Relaxed structures: InGa3Se3S

A uniaxial stress strained InGa3Se3S along [0001]. Positive strain is tensile. Indices refer to the conventional cell of the ordered crystal (P3m1). The atoms and the rest of the lattice relaxed, so that the only stress is the imposed one.

InGa3Se3S (P3m1), +0.5% uniaxial strain along [0001], relaxed in PBE+D3(BJ):
{"group": "P3m1", "cell": {"a": 3.792, "c": 16.129}, "sites": [["Ga", "1a", 0, 0, 0.1753], ["Ga", "1a", 0, 0, 0.327], ["Ga", "1c", "2/3", "1/3", 0.8315], ["In", "1c", "2/3", "1/3", 0.6687], ["S", "1a", 0, 0, 0.5917], ["Se", "1a", 0, 0, 0.9042], ["Se", "1c", "2/3", "1/3", 0.1025], ["Se", "1c", "2/3", "1/3", 0.3991]]}

InGa3Se3S (P3m1), +1% uniaxial strain along [0001], relaxed in PBE+D3(BJ):
{"group": "P3m1", "cell": {"a": 3.79, "c": 16.21}, "sites": [["Ga", "1a", 0, 0, 0.1756], ["Ga", "1a", 0, 0, 0.3266], ["Ga", "1c", "2/3", "1/3", 0.8311], ["In", "1c", "2/3", "1/3", 0.669], ["S", "1a", 0, 0, 0.5923], ["Se", "1a", 0, 0, 0.9036], ["Se", "1c", "2/3", "1/3", 0.1031], ["Se", "1c", "2/3", "1/3", 0.3986]]}

InGa3Se3S (P3m1), +1.5% uniaxial strain along [0001], relaxed in PBE+D3(BJ):
{"group": "P3m1", "cell": {"a": 3.789, "c": 16.29}, "sites": [["Ga", "1a", 0, 0, 0.1759], ["Ga", "1a", 0, 0, 0.3263], ["Ga", "1c", "2/3", "1/3", 0.8308], ["In", "1c", "2/3", "1/3", 0.6693], ["S", "1a", 0, 0, 0.5929], ["Se", "1a", 0, 0, 0.903], ["Se", "1c", "2/3", "1/3", 0.1037], ["Se", "1c", "2/3", "1/3", 0.398]]}

InGa3Se3S (P3m1), +1.5% uniaxial strain along [0001], other dimensions held, relaxed in PBE+D3(BJ):
{"group": "P3m1", "cell": {"a": 3.791, "c": 16.29}, "sites": [["Ga", "1a", 0, 0, 0.1759], ["Ga", "1a", 0, 0, 0.3263], ["Ga", "1c", "2/3", "1/3", 0.8308], ["In", "1c", "2/3", "1/3", 0.6693], ["S", "1a", 0, 0, 0.593], ["Se", "1a", 0, 0, 0.9029], ["Se", "1c", "2/3", "1/3", 0.1037], ["Se", "1c", "2/3", "1/3", 0.398]]}
